Magnetic moments of SrNiMn2O6 (C2/m)

The starting structure is that of BaMn3O6 (C2/m), with the Mn on one of its sites replaced by Ni, and Ba replaced by Sr.

VASP relaxed the atoms and the lattice in PBE+U, with PBE PAW potentials (O, Mn_pv, Ni_pv, Sr_sv), a 520 eV cutoff, Gaussian smearing of 0.05 eV, U = 3.9 eV on Mn d, U = 6.2 eV on Ni d and 6×4×6 k-points along the computed cell's own vectors. r2SCAN was run once at that geometry, with no U, from the same starting spins. The spins are collinear and spin–orbit coupling is left out, so no moment has an orbital part. An atom's moment is the part within a sphere round it, so the atoms' moments needn't add up to the cell's. In a test, such moments on V to Ni lay typically 0.2 to 0.4 μB from measured ordered moments. In a test, a search of spin orders like the one below ended with antiparallel spins for three in four known antiferromagnets, and with parallel ones for seven in eight ferromagnets.

Computing times, on virtual CPUs of a shared Intel Xeon server
Method | k-points | Work | Runs | Total CPU time
PBE+U (VASP) | 6×4×6 | 1 cell of 20 atoms, relaxed | 10 | 13 h
r2SCAN (VASP) | 6×4×6 | 1 cell of 20 atoms, fixed geometry | 1 | 1.8 h
A total includes any relaxation, mostly from another method's geometry, and further runs for band edges, spin states, other properties or references, whose cells and meshes can differ.

In a metal, r2SCAN tends to overstate moments. The PBE+U formation energy is against the pure elements, each relaxed by the same method but with no U on Mn or Ni. It includes the fitted corrections of Wang et al. (2021) that the Materials Project uses: −0.687 eV for each O, −1.668 eV for each Mn and −2.541 eV for each Ni. In a test on known compounds, such values lay typically 0.05 eV per atom from measured enthalpies, and over 0.18 in one case of ten. It doesn't show whether the crystal is stable against other compounds.

Property | Method and value
Net spin moment of the 20-atom cell | PBE+U gives 16.04 μB, r2SCAN gives 16.02 μB
Formation energy | PBE+U gives −1.964 eV/atom
Volume | PBE+U gives 11.22 Å³ per atom

In PBE+U the state given has parallel spins, and no gap or one of under 0.1 eV. Its spins started with sizes of 5 μB on Mn and 1 μB on Ni. The crystal was first relaxed from a start with parallel spins, and two other patterns of signs were then tried at that geometry. The first state is the one given. The nearest other had antiparallel spins that cancel, and lay 88 meV per atom of Mn or Ni above it. An order that wasn't tried may lie lower. The relaxation kept the symmetry of the atoms and their starting spins. Any distortions of under 0.02 Å were then averaged out.

The crystal is monoclinic, C2/m (No. 12), with a = 20.458 Å, b = 3.888 Å, c = 5.679 Å, β = 96.7°. These and the sites are of the conventional cell, and the computed one has 20 atoms.

Element | Site | Position | Spin moment in PBE+U (μB) | Spin moment in r2SCAN (μB)
O | 2b | 0, 1/2, 0 | −0.15 | −0.02
O | 2d | 0, 1/2, 1/2 | −0.15 | −0.04
O | 4i | 0.3604, 0, 0.4225 | −0.08 | 0.03
O | 4i | 0.6378, 0, 0.0966 | −0.02 | 0.11
O | 4i | 0.0609, 0, 0.7906 | −0.15 | 0.02
O | 4i | 0.2217, 0, 0.3754 | −0.09 | 0.02
O | 4i | 0.7714, 0, 0.1425 | −0.18 | −0.04
Mn | 4i | 0.4338, 0, 0.2193 | 3.60 | 3.28
Mn | 4i | 0.2956, 0, 0.6451 | 3.39 | 3.11
Ni | 4i | 0.2941, 0, 0.1408 | 1.60 | 1.30
Sr | 4i | 0.0669, 0, 0.2777 | 0.01 | 0.01